Relaxed structures: CaCu3SiGe3O12

In CaCu3SiGe3O12, every Cu atom was replaced by Mn, Co or Ni. Each began in the structure of CaCu3SiGe3O12, and the atoms and the lattice relaxed within its symmetry.

CaMn3SiGe3O12 (R-3), spin-polarized, not the ground state, relaxed in PBEsol:
{"group": "R-3", "cell": {"a": 10.29, "c": 6.311}, "sites": [["Ca", "3a", 0, 0, 0], ["Ge", "9d", 0, 0.5, 0.5], ["Mn", "9e", 0, 0.5, 0], ["O", "18f", 0.0318, 0.2611, 0.0635], ["O", "18f", 0.0329, 0.1581, 0.667], ["Si", "3b", 0, 0, 0.5]]}

CaMn3SiGe3O12 (R-3), spin-polarized, not the ground state, relaxed in r2SCAN:
{"group": "R-3", "cell": {"a": 10.279, "c": 6.301}, "sites": [["Ca", "3a", 0, 0, 0], ["Ge", "9d", 0, 0.5, 0.5], ["Mn", "9e", 0, 0.5, 0], ["O", "18f", 0.0301, 0.261, 0.0602], ["O", "18f", 0.0354, 0.1588, 0.6667], ["Si", "3b", 0, 0, 0.5]]}

CaCo3SiGe3O12 (R-3), spin-polarized, relaxed in PBEsol:
{"group": "R-3", "cell": {"a": 10.183, "c": 6.222}, "sites": [["Ca", "3a", 0, 0, 0], ["Co", "9e", 0, 0.5, 0], ["Ge", "9d", 0, 0.5, 0.5], ["O", "18f", 0.0256, 0.1582, 0.6664], ["O", "18f", 0.037, 0.2605, 0.0745], ["Si", "3b", 0, 0, 0.5]]}

CaCo3SiGe3O12 (R-3), spin-polarized, relaxed in r2SCAN:
{"group": "R-3", "cell": {"a": 10.171, "c": 6.224}, "sites": [["Ca", "3a", 0, 0, 0], ["Co", "9e", 0, 0.5, 0], ["Ge", "9d", 0, 0.5, 0.5], ["O", "18f", 0.0287, 0.1587, 0.6664], ["O", "18f", 0.0347, 0.2611, 0.0697], ["Si", "3b", 0, 0, 0.5]]}

CaNi3SiGe3O12 (R-3), spin-polarized, relaxed in r2SCAN:
{"group": "R-3", "cell": {"a": 10.125, "c": 6.213}, "sites": [["Ca", "3a", 0, 0, 0], ["Ge", "9d", 0, 0.5, 0.5], ["Ni", "9e", 0, 0.5, 0], ["O", "18f", 0.0263, 0.158, 0.6676], ["O", "18f", 0.0362, 0.2638, 0.0721], ["Si", "3b", 0, 0, 0.5]]}

CaMn3SiGe3O12 (R-3), held on the lattice of CaCu3SiGe3O12, spin-polarized, relaxed in HSE06:
{"group": "R-3", "cell": {"a": 10.095, "c": 6.19}, "sites": [["Ca", "3a", 0, 0, 0], ["Ge", "9d", 0, 0.5, 0.5], ["Mn", "9e", 0, 0.5, 0], ["O", "18f", 0.0298, 0.261, 0.0594], ["O", "18f", 0.0362, 0.1591, 0.6667], ["Si", "3b", 0, 0, 0.5]]}

CaMn3SiGe3O12 (R-3), held on the lattice of CaCu3SiGe3O12, spin-polarized, relaxed in PBEsol:
{"group": "R-3", "cell": {"a": 10.123, "c": 6.207}, "sites": [["Ca", "3a", 0, 0, 0], ["Ge", "9d", 0, 0.5, 0.5], ["Mn", "9e", 0, 0.5, 0], ["O", "18f", 0.0316, 0.261, 0.0631], ["O", "18f", 0.0336, 0.1584, 0.6672], ["Si", "3b", 0, 0, 0.5]]}

CaMn3SiGe3O12 (R-3), held on the lattice of CaCu3SiGe3O12, spin-polarized, relaxed in r2SCAN:
{"group": "R-3", "cell": {"a": 10.107, "c": 6.196}, "sites": [["Ca", "3a", 0, 0, 0], ["Ge", "9d", 0, 0.5, 0.5], ["Mn", "9e", 0, 0.5, 0], ["O", "18f", 0.0301, 0.261, 0.0602], ["O", "18f", 0.0357, 0.159, 0.6668], ["Si", "3b", 0, 0, 0.5]]}
